LiHfRh4Zn2 (P4/mmm)

This crystal was derived from MgHfRh4Zn2 (P4/mmm) by rearranging the Mg and Zn atoms into a pattern of space group P4/mmm, then replacing Mg by Li.

Method
The geometry is from r2SCAN (VASP, 520 eV cutoff) under symmetry constraints. Values from PBEsol (GPAW) and the machine-learned potential PET-MAD-S 1.6 follow a separate relaxation.

Computing times, on virtual CPUs of a shared Intel Xeon server
Method | k-points | One run
r2SCAN (VASP) | 8×8×6 | not given
r2SCAN (GPAW) | 8×8×6 | 2.6 min on 6 CPUs
PBEsol (GPAW) | 8×8×6 | 2.9 min on 2 CPUs
MS-PBEl (VASP) | 8×8×6 | not given
PET-MAD-S 1.6 | n/a | under 1 s on 1 CPU
PBEsol+DMFT (w2dynamics) | 10×10×8 | not given
One run is the wall time to compute the 8-atom cell from scratch, at fixed geometry with those k-points, plus any analysis of its bands, orbitals and charges, which differs between methods. DMFT's k-points and times are for primitive cells, which can have fewer atoms, and one run covers its bands and all the iterations of its loop.

The density of states is a broadened average over interpolated bands, and can be 20% or more from the value at the Fermi level itself.

Properties
Property | Method and value
Formation energy (eV/atom) | r2SCAN gives −0.604, PBEsol gives −0.521, PET-MAD-S 1.6 gives −0.615
Volume per atom (Å³) | r2SCAN gives 14.07, PBEsol gives 13.99, PET-MAD-S 1.6 gives 14.02
Bulk modulus (GPa) | PET-MAD-S 1.6 gives 168
Density of states at E_F (states/eV per atom) | r2SCAN gives 0.47, PBEsol gives 0.54

It has no band gap in r2SCAN, and the states at the Fermi level are mainly Rh d. Dynamical mean-field theory (PBEsol+DMFT in w2dynamics; U = 4.5 eV and J = 0.67 eV on Rh d) describes the paramagnet at 600 K. Such results depend on U and J. The paramagnet is a Fermi liquid. It has a mass enhancement of 1.1 and no large unscreened d moment.

Stability
At 0 K, PET-MAD-S 1.6 finds no imaginary vibration in a supercell of 64 atoms.

Structure
The crystal is tetragonal (P4/mmm). Its primitive cell in extended XYZ format, in Å:
8
Lattice="4.3118 0 0 0 4.3118 0 0 0 6.0544" pbc="T T T"
Zn 0 0 0
Zn 2.156 2.156 0
Li 0 0 3.027
Rh 0 2.156 1.46
Rh 0 2.156 4.595
Rh 2.156 0 1.46
Rh 2.156 0 4.595
Hf 2.156 2.156 3.027